Relaxed structures: Mg4Ag3Ge

In Mg4Ag3Ge, every Ag atom was replaced by Li or Au. Each began in the structure of Mg4Ag3Ge, and the atoms and the lattice relaxed within its symmetry.

Mg4Ag3Ge (R-3m), relaxed in PBEsol (VASP):
{"group": "R-3m", "cell": {"a": 4.651, "c": 22.981}, "sites": [["Ag", "3a", 0, 0, 0], ["Ag", "6c", 0, 0, 0.2537], ["Ge", "3b", 0, 0, 0.5], ["Mg", "6c", 0, 0, 0.1241], ["Mg", "6c", 0, 0, 0.3751]]}

Mg4Ag3Ge (R-3m), relaxed in rMS-RPBEl (VASP):
{"group": "R-3m", "cell": {"a": 4.714, "c": 23.219}, "sites": [["Ag", "3a", 0, 0, 0], ["Ag", "6c", 0, 0, 0.2528], ["Ge", "3b", 0, 0, 0.5], ["Mg", "6c", 0, 0, 0.1239], ["Mg", "6c", 0, 0, 0.3747]]}

Mg4Li3Ge (R-3m), relaxed in PBEsol (VASP):
{"group": "R-3m", "cell": {"a": 4.703, "c": 23.618}, "sites": [["Ge", "3b", 0, 0, 0.5], ["Li", "3a", 0, 0, 0], ["Li", "6c", 0, 0, 0.2512], ["Mg", "6c", 0, 0, 0.1229], ["Mg", "6c", 0, 0, 0.3743]]}

Mg4Li3Ge (R-3m), relaxed in rMS-RPBEl (VASP):
{"group": "R-3m", "cell": {"a": 4.784, "c": 23.98}, "sites": [["Ge", "3b", 0, 0, 0.5], ["Li", "3a", 0, 0, 0], ["Li", "6c", 0, 0, 0.2503], ["Mg", "6c", 0, 0, 0.1233], ["Mg", "6c", 0, 0, 0.3744]]}

Mg4Au3Ge (R-3m), relaxed in PBEsol (VASP):
{"group": "R-3m", "cell": {"a": 4.626, "c": 22.738}, "sites": [["Au", "3a", 0, 0, 0], ["Au", "6c", 0, 0, 0.2507], ["Ge", "3b", 0, 0, 0.5], ["Mg", "6c", 0, 0, 0.1232], ["Mg", "6c", 0, 0, 0.3737]]}

Mg4Au3Ge (R-3m), relaxed in rMS-RPBEl (VASP):
{"group": "R-3m", "cell": {"a": 4.67, "c": 22.92}, "sites": [["Au", "3a", 0, 0, 0], ["Au", "6c", 0, 0, 0.2497], ["Ge", "3b", 0, 0, 0.5], ["Mg", "6c", 0, 0, 0.1228], ["Mg", "6c", 0, 0, 0.3732]]}

Mg4Li3Ge (R-3m), held on the lattice of Mg4Ag3Ge, relaxed in r2SCAN (VASP):
{"group": "R-3m", "cell": {"a": 4.664, "c": 23.133}, "sites": [["Ge", "3b", 0, 0, 0.5], ["Li", "3a", 0, 0, 0], ["Li", "6c", 0, 0, 0.2513], ["Mg", "6c", 0, 0, 0.1223], ["Mg", "6c", 0, 0, 0.3739]]}

Mg4Li3Ge (R-3m), held on the lattice of Mg4Ag3Ge, relaxed in PBEsol (VASP):
{"group": "R-3m", "cell": {"a": 4.651, "c": 22.98}, "sites": [["Ge", "3b", 0, 0, 0.5], ["Li", "3a", 0, 0, 0], ["Li", "6c", 0, 0, 0.2505], ["Mg", "6c", 0, 0, 0.1222], ["Mg", "6c", 0, 0, 0.3737]]}

Mg4Li3Ge (R-3m), held on the lattice of Mg4Ag3Ge, relaxed in rMS-RPBEl (VASP):
{"group": "R-3m", "cell": {"a": 4.714, "c": 23.217}, "sites": [["Ge", "3b", 0, 0, 0.5], ["Li", "3a", 0, 0, 0], ["Li", "6c", 0, 0, 0.2502], ["Mg", "6c", 0, 0, 0.1226], ["Mg", "6c", 0, 0, 0.3738]]}
